Relaxed structures: Ni2Cu3Al5

Films of Ni2Cu3Al5 with (010) faces were cut to different thicknesses. Each has the bulk's composition, and bare surfaces. Indices refer to the conventional cell of the ordered crystal (Cm). The in-plane lattice was held at the bulk's, and all atoms relaxed.

The (010) surface of Ni2Cu3Al5 (Cm), 4.0 Å film, relaxed in PBEsol:
20
Lattice="9.8953 0.0013 0 -0.1541 6.6508 0 0 0 14.997" pbc="T T F"
Cu 2.377 3.548 6.347
Cu 7.344 3.072 6.351
Al 9.785 3.366 6.353
Cu 3.853 5.607 6.44
Al 8.41 0.803 6.506
Al 1.297 5.881 6.488
Al 3.513 1.355 6.562
Ni 5.9 0.991 6.656
Al 6.299 5.305 6.663
Ni 4.876 3.335 6.784
Ni 0.006 0.009 8.213
Al 1.429 1.979 8.334
Ni 0.875 4.315 8.341
Al 8.383 4.681 8.435
Al 6.322 2.556 8.509
Al 3.385 4.127 8.491
Al 4.914 0.04 8.644
Cu 7.402 0.224 8.65
Cu 8.877 2.282 8.557
Cu 2.319 6.397 8.646

The (010) surface of Ni2Cu3Al5 (Cm), 6.0 Å film, relaxed in PBEsol:
30
Lattice="9.8953 0.0013 0 -0.1541 6.6508 0 0 0 16.994" pbc="T T F"
Al 8.57 0.714 6.436
Al 9.811 3.349 6.418
Al 3.503 1.395 6.513
Cu 7.385 3.042 6.516
Cu 2.348 3.599 6.487
Al 6.316 5.288 6.478
Cu 3.801 5.622 6.483
Al 1.076 5.935 6.502
Ni 5.944 1.004 6.591
Ni 4.885 3.345 6.567
Ni 0.004 0.024 8.497
Al 4.965 0.007 8.497
Cu 7.382 0.116 8.497
Al 1.449 2.03 8.497
Cu 8.82 2.233 8.497
Al 6.035 2.554 8.497
Al 3.625 4.065 8.497
Ni 0.915 4.38 8.497
Al 8.364 4.638 8.497
Cu 2.381 6.497 8.497
Ni 5.944 1.004 10.403
Ni 4.885 3.345 10.427
Al 3.503 1.395 10.481
Cu 7.385 3.042 10.478
Cu 2.348 3.599 10.507
Al 6.316 5.288 10.516
Cu 3.801 5.622 10.511
Al 1.076 5.935 10.492
Al 8.57 0.714 10.558
Al 9.811 3.349 10.576

The (010) surface of Ni2Cu3Al5 (Cm), 8.0 Å film, relaxed in PBEsol:
40
Lattice="9.8953 0.0013 0 -0.1541 6.6508 0 0 0 18.991" pbc="T T F"
Al 9.808 3.352 6.411
Al 8.535 0.72 6.455
Al 3.515 1.389 6.483
Cu 7.38 3.049 6.522
Cu 2.349 3.596 6.47
Al 6.304 5.297 6.483
Cu 3.791 5.623 6.478
Al 1.128 5.919 6.502
Ni 5.955 1.008 6.6
Ni 4.886 3.343 6.561
Ni 0.005 0.028 8.44
Al 1.46 2.002 8.425
Al 8.357 4.671 8.441
Al 4.957 0.031 8.505
Cu 8.8 2.252 8.511
Al 6.013 2.568 8.517
Al 3.65 4.049 8.479
Ni 0.924 4.357 8.504
Cu 7.355 0.141 8.557
Cu 2.394 6.476 8.551
Cu 7.418 3.152 10.44
Cu 2.33 3.466 10.434
Al 8.675 0.724 10.512
Ni 5.949 1.032 10.487
Al -0.068 3.356 10.486
Cu 3.775 5.576 10.48
Al 0.988 5.893 10.474
Al 3.487 1.345 10.55
Ni 4.876 3.354 10.551
Al 6.331 5.328 10.566
Ni 0.016 0.017 12.43
Ni 0.93 4.332 12.391
Cu 7.374 0.271 12.521
Al 1.433 1.971 12.508
Cu 8.815 2.298 12.513
Al 6.153 2.594 12.489
Al 3.51 4.045 12.536
Al 8.386 4.716 12.508
Cu 2.355 6.373 12.469
Al 4.937 0.026 12.58
